Relaxed structures: W5Mo3

Shear strain was applied to W5Mo3 between [001] and [010]. The strain is the decrease of the right angle between them, in hundredths of a radian. Indices refer to the conventional cell of the ordered crystal (P2). On the cubic axes of the simpler crystal in which Mo and W aren't told apart, [001] is of the type <311> and [010] is of the type <110>. Only the atoms relaxed in the strained cells.

W5Mo3 (P2), relaxed in PBE (VASP):
{"group": "P2", "cell": {"a": 2.748, "b": 9.002, "c": 5.267, "beta": 99.97}, "sites": [["Mo", "1b", 0, 0.2494, 0.5], ["Mo", "2e", 0.2494, 0.0003, 0.25], ["W", "1b", 0, 0.7506, 0.5], ["W", "1c", 0.5, 0.2493, 0], ["W", "1c", 0.5, 0.7507, 0], ["W", "2e", 0.2491, 0.4996, 0.2499]]}

W5Mo3 (P2), +1.12% shear strain between [001] and [010], relaxed in r2SCAN (VASP):
8
Lattice="-0.4738 -0.0027 -2.6978 0.0502 8.9668 0 5.2491 0.0294 -0.0021" pbc="T T T"
Mo 2.164 2.251 -2.698
Mo 3.581 0.022 -2.027
W 3.607 4.502 -2.027
W 5.049 6.757 -1.352
W -0.224 2.236 -1.348
Mo 1.194 0.008 -0.673
W 1.219 4.488 -0.672
W 2.661 6.743 -0.002

W5Mo3 (P2), +1.12% shear strain between [001] and [010], relaxed in PBE (VASP):
8
Lattice="-0.476 -0.0027 -2.706 0.0504 9.0016 0 5.2665 0.0295 -0.001" pbc="T T T"
Mo 2.171 2.257 -2.706
Mo 3.592 0.023 -2.032
W 3.618 4.518 -2.032
W -0.225 2.242 -1.352
W 5.066 6.786 -1.355
Mo 1.198 0.009 -0.675
W 1.223 4.504 -0.674
W 2.67 6.772 -0.001

W5Mo3 (P2), +2.25% shear strain between [001] and [010], relaxed in r2SCAN (VASP):
8
Lattice="-0.4738 -0.0053 -2.6978 0.1009 8.9668 0 5.2491 0.0591 -0.0021" pbc="T T T"
Mo 2.178 2.263 -2.698
Mo 3.58 0.043 -2.028
W 3.633 4.522 -2.027
W 5.086 6.786 -1.352
W -0.21 2.235 -1.348
Mo 1.193 0.015 -0.673
W 1.245 4.494 -0.672
W 2.699 6.758 -0.002

W5Mo3 (P2), +2.25% shear strain between [001] and [010], relaxed in PBE (VASP):
8
Lattice="-0.476 -0.0054 -2.706 0.1012 9.0016 0 5.2665 0.0593 -0.001" pbc="T T T"
Mo 2.184 2.27 -2.705
Mo 3.592 0.044 -2.033
W 3.644 4.539 -2.032
W -0.211 2.241 -1.352
W 5.103 6.814 -1.355
Mo 1.197 0.016 -0.676
W 1.249 4.511 -0.674
W 2.708 6.787 -0.002

W5Mo3 (P2), +3.38% shear strain between [001] and [010], relaxed in r2SCAN (VASP):
8
Lattice="-0.4738 -0.008 -2.6978 0.1515 8.9668 -0.0001 5.2491 0.0887 -0.0021" pbc="T T T"
Mo 2.191 2.275 -2.697
Mo 3.58 0.063 -2.028
W 3.658 4.542 -2.027
W 5.124 6.814 -1.353
W -0.197 2.233 -1.347
Mo 1.193 0.021 -0.674
W 1.271 4.501 -0.672
W 2.736 6.773 -0.003

W5Mo3 (P2), +3.38% shear strain between [001] and [010], relaxed in PBE (VASP):
8
Lattice="-0.476 -0.0081 -2.706 0.152 9.0016 0 5.2665 0.0891 -0.001" pbc="T T T"
Mo 2.198 2.282 -2.705
Mo 3.591 0.064 -2.033
W 3.67 4.559 -2.032
W -0.197 2.24 -1.351
W 5.14 6.843 -1.356
Mo 1.197 0.022 -0.676
W 1.275 4.517 -0.673
W 2.745 6.801 -0.002
